Relaxed structures: ZnGa2SiAs4

Biaxial strain was applied to ZnGa2SiAs4 in the (100) plane. Positive strain is tensile. Indices refer to the conventional cell of the ordered crystal (I-42m). The atoms and the rest of the lattice relaxed, so that the only stress is the imposed one.

ZnGa2SiAs4 (I-42m), relaxed in OFR2 (VASP):
{"group": "I-42m", "cell": {"a": 5.611, "c": 11.086}, "sites": [["As", "8i", 0.2446, 0.2446, 0.6221], ["Ga", "4d", 0, 0.5, 0.25], ["Si", "2b", 0, 0, 0.5], ["Zn", "2a", 0, 0, 0]]}

ZnGa2SiAs4 (I-42m), relaxed in HISS (our DFT code):
{"group": "I-42m", "cell": {"a": 5.619, "c": 11.079}, "sites": [["As", "8i", 0.2421, 0.2421, 0.6223], ["Ga", "4d", 0, 0.5, 0.25], ["Si", "2b", 0, 0, 0.5], ["Zn", "2a", 0, 0, 0]]}

ZnGa2SiAs4 (I-42m), -2% biaxial strain in the (100) plane, relaxed in HSE06 (our DFT code):
{"group": "I222", "cell": {"a": 5.545, "b": 5.755, "c": 10.925}, "sites": [["As", "8k", 0.2432, 0.2413, 0.3781], ["Ga", "4j", 0, 0.5, 0.2509], ["Si", "2c", 0, 0, 0.5], ["Zn", "2a", 0, 0, 0]]}

ZnGa2SiAs4 (I-42m), -2% biaxial strain in the (100) plane, relaxed in PBEsol (our DFT code):
{"group": "I222", "cell": {"a": 5.511, "b": 5.725, "c": 10.89}, "sites": [["As", "8k", 0.2456, 0.2436, 0.3784], ["Ga", "4j", 0, 0.5, 0.251], ["Si", "2c", 0, 0, 0.5], ["Zn", "2a", 0, 0, 0]]}

ZnGa2SiAs4 (I-42m), -2% biaxial strain in the (100) plane, relaxed in r2SCAN (our DFT code):
{"group": "I222", "cell": {"a": 5.525, "b": 5.734, "c": 10.904}, "sites": [["As", "8k", 0.2444, 0.2426, 0.3781], ["Ga", "4j", 0, 0.5, 0.2509], ["Si", "2c", 0, 0, 0.5], ["Zn", "2a", 0, 0, 0]]}

ZnGa2SiAs4 (I-42m), -2% biaxial strain in the (100) plane, relaxed in OFR2 (VASP):
{"group": "I222", "cell": {"a": 5.499, "b": 5.716, "c": 10.865}, "sites": [["As", "8k", 0.2457, 0.2435, 0.378], ["Ga", "4j", 0, 0.5, 0.2511], ["Si", "2c", 0, 0, 0.5], ["Zn", "2a", 0, 0, 0]]}

ZnGa2SiAs4 (I-42m), -2% biaxial strain in the (100) plane, relaxed in HISS (our DFT code):
{"group": "I222", "cell": {"a": 5.507, "b": 5.714, "c": 10.858}, "sites": [["As", "8k", 0.2431, 0.2413, 0.3778], ["Ga", "4j", 0, 0.5, 0.2509], ["Si", "2c", 0, 0, 0.5], ["Zn", "2a", 0, 0, 0]]}

ZnGa2SiAs4 (I-42m), -1% biaxial strain in the (100) plane, relaxed in HSE06 (our DFT code):
{"group": "I222", "cell": {"a": 5.602, "b": 5.707, "c": 11.036}, "sites": [["As", "8k", 0.2427, 0.2418, 0.378], ["Ga", "4j", 0, 0.5, 0.2504], ["Si", "2c", 0, 0, 0.5], ["Zn", "2a", 0, 0, 0]]}

ZnGa2SiAs4 (I-42m), -1% biaxial strain in the (100) plane, relaxed in PBEsol (our DFT code):
{"group": "I222", "cell": {"a": 5.568, "b": 5.675, "c": 11.001}, "sites": [["As", "8k", 0.245, 0.2441, 0.3783], ["Ga", "4j", 0, 0.5, 0.2505], ["Si", "2c", 0, 0, 0.5], ["Zn", "2a", 0, 0, 0]]}

ZnGa2SiAs4 (I-42m), -1% biaxial strain in the (100) plane, relaxed in r2SCAN (our DFT code):
{"group": "I222", "cell": {"a": 5.581, "b": 5.686, "c": 11.016}, "sites": [["As", "8k", 0.2439, 0.243, 0.3781], ["Ga", "4j", 0, 0.5, 0.2504], ["Si", "2c", 0, 0, 0.5], ["Zn", "2a", 0, 0, 0]]}

ZnGa2SiAs4 (I-42m), -1% biaxial strain in the (100) plane, relaxed in OFR2 (VASP):
{"group": "I222", "cell": {"a": 5.555, "b": 5.664, "c": 10.976}, "sites": [["As", "8k", 0.245, 0.2441, 0.378], ["Ga", "4j", 0, 0.5, 0.2504], ["Si", "2c", 0, 0, 0.5], ["Zn", "2a", 0, 0, 0]]}

ZnGa2SiAs4 (I-42m), -1% biaxial strain in the (100) plane, relaxed in HISS (our DFT code):
{"group": "I222", "cell": {"a": 5.563, "b": 5.666, "c": 10.968}, "sites": [["As", "8k", 0.2426, 0.2417, 0.3778], ["Ga", "4j", 0, 0.5, 0.2504], ["Si", "2c", 0, 0, 0.5], ["Zn", "2a", 0, 0, 0]]}

ZnGa2SiAs4 (I-42m), +1% biaxial strain in the (100) plane, relaxed in HSE06 (our DFT code):
{"group": "I222", "cell": {"a": 5.609, "b": 5.715, "c": 11.259}, "sites": [["As", "8k", 0.2426, 0.2417, 0.622], ["Ga", "4j", 0, 0.5, 0.2504], ["Si", "2c", 0, 0, 0.5], ["Zn", "2a", 0, 0, 0]]}

ZnGa2SiAs4 (I-42m), +1% biaxial strain in the (100) plane, relaxed in PBEsol (our DFT code):
{"group": "I222", "cell": {"a": 5.572, "b": 5.68, "c": 11.223}, "sites": [["As", "8k", 0.245, 0.2441, 0.6217], ["Ga", "4j", 0, 0.5, 0.2504], ["Si", "2c", 0, 0, 0.5], ["Zn", "2a", 0, 0, 0]]}

ZnGa2SiAs4 (I-42m), +1% biaxial strain in the (100) plane, relaxed in r2SCAN (our DFT code):
{"group": "I222", "cell": {"a": 5.588, "b": 5.694, "c": 11.238}, "sites": [["As", "8k", 0.2439, 0.243, 0.6219], ["Ga", "4j", 0, 0.5, 0.2504], ["Si", "2c", 0, 0, 0.5], ["Zn", "2a", 0, 0, 0]]}

ZnGa2SiAs4 (I-42m), +1% biaxial strain in the (100) plane, relaxed in OFR2 (VASP):
{"group": "I222", "cell": {"a": 5.556, "b": 5.667, "c": 11.197}, "sites": [["As", "8k", 0.2451, 0.2441, 0.6221], ["Ga", "4j", 0, 0.5, 0.2504], ["Si", "2c", 0, 0, 0.5], ["Zn", "2a", 0, 0, 0]]}

ZnGa2SiAs4 (I-42m), +1% biaxial strain in the (100) plane, relaxed in HISS (our DFT code):
{"group": "I222", "cell": {"a": 5.571, "b": 5.675, "c": 11.19}, "sites": [["As", "8k", 0.2425, 0.2417, 0.6223], ["Ga", "4j", 0, 0.5, 0.2504], ["Si", "2c", 0, 0, 0.5], ["Zn", "2a", 0, 0, 0]]}

ZnGa2SiAs4 (I-42m), +2% biaxial strain in the (100) plane, relaxed in HSE06 (our DFT code):
{"group": "I222", "cell": {"a": 5.56, "b": 5.771, "c": 11.37}, "sites": [["As", "8k", 0.243, 0.2412, 0.622], ["Ga", "4j", 0, 0.5, 0.2508], ["Si", "2c", 0, 0, 0.5], ["Zn", "2a", 0, 0, 0]]}

ZnGa2SiAs4 (I-42m), +2% biaxial strain in the (100) plane, relaxed in PBEsol (our DFT code):
{"group": "I222", "cell": {"a": 5.52, "b": 5.736, "c": 11.334}, "sites": [["As", "8k", 0.2455, 0.2436, 0.6217], ["Ga", "4j", 0, 0.5, 0.2508], ["Si", "2c", 0, 0, 0.5], ["Zn", "2a", 0, 0, 0]]}

ZnGa2SiAs4 (I-42m), +2% biaxial strain in the (100) plane, relaxed in r2SCAN (our DFT code):
{"group": "I222", "cell": {"a": 5.539, "b": 5.75, "c": 11.349}, "sites": [["As", "8k", 0.2443, 0.2426, 0.6219], ["Ga", "4j", 0, 0.5, 0.2507], ["Si", "2c", 0, 0, 0.5], ["Zn", "2a", 0, 0, 0]]}

ZnGa2SiAs4 (I-42m), +2% biaxial strain in the (100) plane, relaxed in OFR2 (VASP):
{"group": "I222", "cell": {"a": 5.502, "b": 5.723, "c": 11.308}, "sites": [["As", "8k", 0.2455, 0.2437, 0.6221], ["Ga", "4j", 0, 0.5, 0.2508], ["Si", "2c", 0, 0, 0.5], ["Zn", "2a", 0, 0, 0]]}

ZnGa2SiAs4 (I-42m), +2% biaxial strain in the (100) plane, relaxed in HISS (our DFT code):
{"group": "I222", "cell": {"a": 5.522, "b": 5.731, "c": 11.301}, "sites": [["As", "8k", 0.2429, 0.2412, 0.6223], ["Ga", "4j", 0, 0.5, 0.2507], ["Si", "2c", 0, 0, 0.5], ["Zn", "2a", 0, 0, 0]]}

ZnGa2SiAs4 (I-42m), +2% biaxial strain in the (100) plane, other dimensions held, relaxed in HSE06 (our DFT code):
{"group": "I222", "cell": {"a": 5.658, "b": 5.771, "c": 11.37}, "sites": [["As", "8k", 0.2422, 0.2412, 0.622], ["Ga", "4j", 0, 0.5, 0.2504], ["Si", "2c", 0, 0, 0.5], ["Zn", "2a", 0, 0, 0]]}

ZnGa2SiAs4 (I-42m), +2% biaxial strain in the (100) plane, other dimensions held, relaxed in PBEsol (our DFT code):
{"group": "I222", "cell": {"a": 5.624, "b": 5.736, "c": 11.334}, "sites": [["As", "8k", 0.2447, 0.2437, 0.6217], ["Ga", "4j", 0, 0.5, 0.2504], ["Si", "2c", 0, 0, 0.5], ["Zn", "2a", 0, 0, 0]]}

ZnGa2SiAs4 (I-42m), +2% biaxial strain in the (100) plane, other dimensions held, relaxed in r2SCAN (our DFT code):
{"group": "I222", "cell": {"a": 5.637, "b": 5.75, "c": 11.349}, "sites": [["As", "8k", 0.2435, 0.2426, 0.6219], ["Ga", "4j", 0, 0.5, 0.2504], ["Si", "2c", 0, 0, 0.5], ["Zn", "2a", 0, 0, 0]]}

ZnGa2SiAs4 (I-42m), +2% biaxial strain in the (100) plane, other dimensions held, relaxed in OFR2 (VASP):
{"group": "I222", "cell": {"a": 5.611, "b": 5.723, "c": 11.308}, "sites": [["As", "8k", 0.2447, 0.2437, 0.6221], ["Ga", "4j", 0, 0.5, 0.2505], ["Si", "2c", 0, 0, 0.5], ["Zn", "2a", 0, 0, 0]]}

ZnGa2SiAs4 (I-42m), +2% biaxial strain in the (100) plane, other dimensions held, relaxed in HISS (our DFT code):
{"group": "I222", "cell": {"a": 5.619, "b": 5.731, "c": 11.301}, "sites": [["As", "8k", 0.2421, 0.2412, 0.6223], ["Ga", "4j", 0, 0.5, 0.2504], ["Si", "2c", 0, 0, 0.5], ["Zn", "2a", 0, 0, 0]]}
